Computed properties of PbSb2O6 (R-3m)

This crystal was built from PbNb2O6 (R3) by replacing Nb by Sb.

Method
We optimised the atoms and lattice with plane-wave PBE in VASP, keeping the symmetry. We then ran the hybrid HSE06@PBE (GPAW) and MS2 (GPAW) on the result. For comparison we relaxed it with the machine-learned potential MACE-MPA-0.

Computing times, on virtual CPUs of a shared server
Method | k-points | One run
PBE (VASP) | 3×3×3 | not given
MS2 (GPAW) | 3×3×3 | 50 min on 8 CPUs
HSE06@PBE (GPAW) | 2×2×2 | 4.6 min on 8 CPUs
MACE-MPA-0 | n/a | under 1 s on 1 CPU
One run is the wall time to compute the 27-atom cell from scratch, at fixed geometry with those k-points, plus any analysis of its bands, orbitals and charges, which differs between methods.

Spin-orbit coupling is left out of the properties listed below, though the crystal holds Pb.

Structure
The crystal is trigonal, R-3m (No. 166, hexagonal axes), with a = 10.578 Å, c = 11.284 Å. Its sites are O 18f (0, 0.2690, 0), 18h (0.1911, 0.0955, 0.1943), 18h (0.0474, 0.5237, 0.1278); Sb 18g (0, 0.3501, 1/2); Pb 6c (0, 0, 0.3427), 3a (0, 0, 0). Sb has 6 O at 1.98 to 2.08 Å.

Stability
At 0 K, MACE-MPA-0 finds no imaginary vibration at the zone centre.

Properties
Property | Method and value
Band gap (eV) | PBE gives 2.22, HSE06@PBE gives 3.46, MS2 gives 2.52
Formation energy (eV/atom) | PBE gives −1.366, MACE-MPA-0 gives −1.537
Volume per atom (Å³) | PBE gives 13.50, MACE-MPA-0 gives 13.55
Bulk modulus (GPa) | MACE-MPA-0 gives 102

In PBE the valence edge is mainly O p; the conduction edge is mainly O p and Sb s.

Experiment
A sample of this composition has been made, with a cell that fits P-31m (Basso et al., 1996).